Computed properties of Fe2PtPdSi2 (P4mm)

The starting structure is a calculated one from the Open Quantum Materials Database.

How was it computed?
PBEsol: plane-wave DFT (VASP), gave the structure
PET-OMat-S: machine-learned potential, relaxed for itself
rSCAN: meta-GGA DFT (GPAW), at the PBEsol geometry

Computing times, on virtual CPUs of a shared AMD EPYC server
Method | k-points | One run
PBEsol (VASP) | 10×10×6 | not given
rSCAN (GPAW) | 10×10×6 | 4.6 min on 6 CPUs
MS0 (VASP) | 10×10×6 | not given
PET-OMat-S | n/a | under 1 s on 1 CPU
PBEsol+DMFT (w2dynamics) | 10×10×6 | not given
One run is the wall time to compute the 6-atom cell from scratch, at fixed geometry with those k-points, plus any analysis of its bands, orbitals and charges, which differs between methods. DMFT's k-points and times are for primitive cells, which can have fewer atoms, and one run covers its bands and all the iterations of its loop.

The anisotropy is the energy with the spins across an axis, as a mean over such directions, less that with them along it. Here that axis is the crystal's main axis of symmetry. It is the spin-orbit part alone, with no dipolar or shape energy, for a perfectly ordered crystal at 0 K, from the magnetic force theorem on a finer k-mesh than the one listed (in the first method, 18×18×11). In tests on 17 metals, PBEsol gave the measured sign for 16, but came within a factor of two for only 10. The spins were started parallel, and another order may lie lower.

Where are the atoms?
The crystal is tetragonal (P4mm). Its primitive cell in extended XYZ format, in Å:
6
Lattice="3.5226 0 0 0 3.5226 0 0 0 6.1619" pbc="T T T"
Si 0 0 4.62
Si 1.761 1.761 1.538
Fe 1.761 0 0
Fe 0 1.761 0
Pd 0 0 2.252
Pt 1.761 1.761 3.935

What does the calculation predict?
Property | PBEsol | PET-OMat-S | rSCAN
Formation energy (eV/atom) | −0.515 | −0.465 | n/a
Spin moment per atom (μB) | 0.59 | n/a | 0.65
Volume per atom (Å³) | 12.74 | 13.17 | n/a
Magnetocrystalline anisotropy (positive for an easy axis), in meV/atom | 0.247 | n/a | n/a

It has no band gap in PBEsol, and the states at the Fermi level are mainly Fe d. Dynamical mean-field theory (PBEsol+DMFT in w2dynamics; U = 6.6 eV and J = 0.82 eV on Fe d; U = 5.1 eV and J = 0.7 eV on Pd d) describes the paramagnet at 600 K. Such results depend on U and J. The paramagnet is a metal whose quasiparticles are damped, so its mass enhancement is rough. It has a mass enhancement of 3.0 and unscreened d moments of up to 1.4 μB.

What is known of its stability?
At 0 K, PET-OMat-S finds no imaginary vibration in a supercell of 48 atoms.